Relaxed structures: TiCoGe

Films of TiCoGe with (100) faces were cut to different thicknesses. Each has the bulk's composition, and bare surfaces. Indices refer to the conventional cell of the ordered crystal (Pnma). The in-plane lattice was held at the bulk's, and all atoms relaxed.

TiCoGe (Pnma), relaxed in r2SCAN+rVV10:
{"group": "Pnma", "cell": {"a": 6.179, "b": 3.768, "c": 6.937}, "sites": [["Co", "4c", 0.1374, 0.25, 0.432], ["Ge", "4c", 0.2393, 0.75, 0.6081], ["Ti", "4c", 0.015, 0.25, 0.7959]]}

The (100) surface of TiCoGe (Pnma), 6.1 Å film, relaxed in r2SCAN:
12
Lattice="3.7789 0 0 0 6.9496 0 0 0 18.9317" pbc="T T F"
Ti 0.945 5.769 6.897
Ge 2.834 4.24 7.278
Co 0.945 3.238 7.924
Ge 0.945 0.964 8.135
Co 2.834 6.532 8.459
Ti 2.834 2.282 9.336
Ti 0.945 4.668 9.596
Co 0.945 0.418 10.473
Ge 2.834 5.986 10.797
Co 2.834 3.712 11.008
Ge 0.945 2.71 11.653
Ti 2.834 1.18 12.035

The (100) surface of TiCoGe (Pnma), 6.1 Å film, relaxed in PBEsol:
12
Lattice="3.7534 0 0 0 6.9478 0 0 0 18.9317" pbc="T T F"
Ti 0.938 5.759 6.907
Ge 2.815 4.241 7.318
Co 0.938 3.212 7.939
Ge 0.938 0.951 8.127
Co 2.815 6.519 8.462
Ti 2.815 2.267 9.34
Ti 0.938 4.681 9.591
Co 0.938 0.428 10.47
Ge 2.815 5.996 10.804
Co 2.815 3.736 10.992
Ge 0.938 2.706 11.614
Ti 2.815 1.188 12.025

The (100) surface of TiCoGe (Pnma), 6.1 Å film, relaxed in r2SCAN+rVV10:
12
Lattice="3.7668 0 0 0 6.9374 0 0 0 18.9317" pbc="T T F"
Ti 0.942 5.759 6.888
Ge 2.825 4.233 7.29
Co 0.942 3.224 7.926
Ge 0.942 0.958 8.131
Co 2.825 6.517 8.464
Ti 2.825 2.272 9.342
Ti 0.942 4.666 9.59
Co 0.942 0.42 10.468
Ge 2.825 5.98 10.8
Co 2.825 3.713 11.006
Ge 0.942 2.705 11.642
Ti 2.825 1.179 12.043

The (100) surface of TiCoGe (Pnma), 9.2 Å film, relaxed in r2SCAN:
18
Lattice="3.7789 0 0 0 6.9496 0 0 0 22.0038" pbc="T T F"
Ti 0.945 5.397 6.867
Ge 0.945 0.793 7.669
Ge 2.834 4.002 7.67
Co 0.945 2.955 8.51
Co 2.834 6.431 8.539
Ti 2.834 1.911 9.379
Ti 0.945 5.122 9.554
Co 0.945 0.644 10.147
Ge 0.945 2.925 11.038
Ge 2.834 6.4 10.966
Co 2.834 4.119 11.857
Ti 2.834 1.648 12.45
Ti 0.945 5.385 12.625
Co 0.945 2.956 13.464
Co 2.834 6.43 13.494
Ge 0.945 0.527 14.334
Ge 2.834 4.268 14.335
Ti 2.834 1.923 15.136

The (100) surface of TiCoGe (Pnma), 9.2 Å film, relaxed in PBEsol:
18
Lattice="3.7534 0 0 0 6.9478 0 0 0 22.0038" pbc="T T F"
Ti 0.938 5.398 6.9
Ge 0.938 0.795 7.697
Ge 2.815 4.009 7.695
Co 0.938 2.96 8.5
Co 2.815 6.432 8.554
Ti 2.815 1.907 9.39
Ti 0.938 5.115 9.573
Co 0.938 0.64 10.179
Ge 0.938 2.917 11.032
Ge 2.815 6.391 10.972
Co 2.815 4.114 11.825
Ti 2.815 1.641 12.431
Ti 0.938 5.381 12.614
Co 0.938 2.958 13.45
Co 2.815 6.434 13.503
Ge 0.938 0.535 14.309
Ge 2.815 4.268 14.307
Ti 2.815 1.924 15.103

The (100) surface of TiCoGe (Pnma), 9.2 Å film, relaxed in r2SCAN+rVV10:
18
Lattice="3.7668 0 0 0 6.9374 0 0 0 22.0038" pbc="T T F"
Ti 0.942 5.39 6.87
Ge 0.942 0.794 7.674
Ge 2.825 3.995 7.678
Co 0.942 2.949 8.517
Co 2.825 6.42 8.544
Ti 2.825 1.908 9.386
Ti 0.942 5.111 9.558
Co 0.942 0.642 10.151
Ge 0.942 2.919 11.039
Ge 2.825 6.387 10.965
Co 2.825 4.11 11.852
Ti 2.825 1.642 12.446
Ti 0.942 5.377 12.618
Co 0.942 2.951 13.46
Co 2.825 6.418 13.487
Ge 0.942 0.527 14.325
Ge 2.825 4.262 14.33
Ti 2.825 1.921 15.134

The (100) surface of TiCoGe (Pnma), 12.3 Å film, relaxed in r2SCAN:
24
Lattice="3.7789 0 0 0 6.9496 0 0 0 25.0758" pbc="T T F"
Ti 0.945 5.183 6.854
Ge 2.834 3.791 7.638
Ge 0.945 0.58 7.675
Co 0.945 2.753 8.461
Co 2.834 6.23 8.512
Ti 2.834 1.729 9.374
Ti 0.945 4.915 9.559
Co 0.945 0.448 10.163
Ge 2.834 6.2 10.921
Ge 0.945 2.729 11.016
Co 2.834 3.95 11.724
Ti 2.834 1.424 12.455
Ti 0.945 5.526 12.621
Co 0.945 3 13.352
Ge 2.834 4.221 14.06
Ge 0.945 0.75 14.155
Co 2.834 6.501 14.913
Ti 2.834 2.035 15.517
Ti 0.945 5.221 15.702
Co 0.945 0.72 16.564
Co 2.834 4.196 16.615
Ge 0.945 3.159 17.437
Ge 2.834 6.37 17.401
Ti 2.834 1.767 18.221

The (100) surface of TiCoGe (Pnma), 12.3 Å film, relaxed in PBEsol:
24
Lattice="3.7534 0 0 0 6.9478 0 0 0 25.0758" pbc="T T F"
Ti 0.938 5.179 6.906
Ge 0.938 0.575 7.719
Ge 2.815 3.793 7.684
Co 0.938 2.75 8.465
Co 2.815 6.22 8.541
Ti 2.815 1.717 9.401
Ti 0.938 4.897 9.598
Co 0.938 0.436 10.211
Ge 2.815 6.182 10.943
Ge 0.938 2.71 11.035
Co 2.815 3.935 11.712
Ti 2.815 1.401 12.445
Ti 0.938 5.547 12.631
Co 0.938 3.013 13.364
Ge 2.815 4.238 14.041
Ge 0.938 0.766 14.133
Co 2.815 6.512 14.865
Ti 2.815 2.051 15.478
Ti 0.938 5.23 15.675
Co 0.938 0.727 16.535
Co 2.815 4.198 16.61
Ge 0.938 3.155 17.391
Ge 2.815 6.373 17.357
Ti 2.815 1.769 18.17

The (100) surface of TiCoGe (Pnma), 12.3 Å film, relaxed in r2SCAN+rVV10:
24
Lattice="3.7668 0 0 0 6.9374 0 0 0 25.0758" pbc="T T F"
Ti 0.942 5.177 6.863
Ge 0.942 0.582 7.687
Ge 2.825 3.786 7.653
Co 0.942 2.749 8.476
Co 2.825 6.219 8.525
Ti 2.825 1.726 9.389
Ti 0.942 4.904 9.57
Co 0.942 0.446 10.175
Ge 2.825 6.186 10.929
Ge 0.942 2.722 11.024
Co 2.825 3.941 11.723
Ti 2.825 1.414 12.453
Ti 0.942 5.523 12.623
Co 0.942 2.997 13.353
Ge 0.942 0.752 14.147
Ge 2.825 4.215 14.052
Co 2.825 6.492 14.901
Ti 2.825 2.034 15.506
Ti 0.942 5.211 15.687
Co 0.942 0.718 16.551
Co 2.825 4.189 16.6
Ge 0.942 3.152 17.423
Ge 2.825 6.355 17.389
Ti 2.825 1.76 18.213
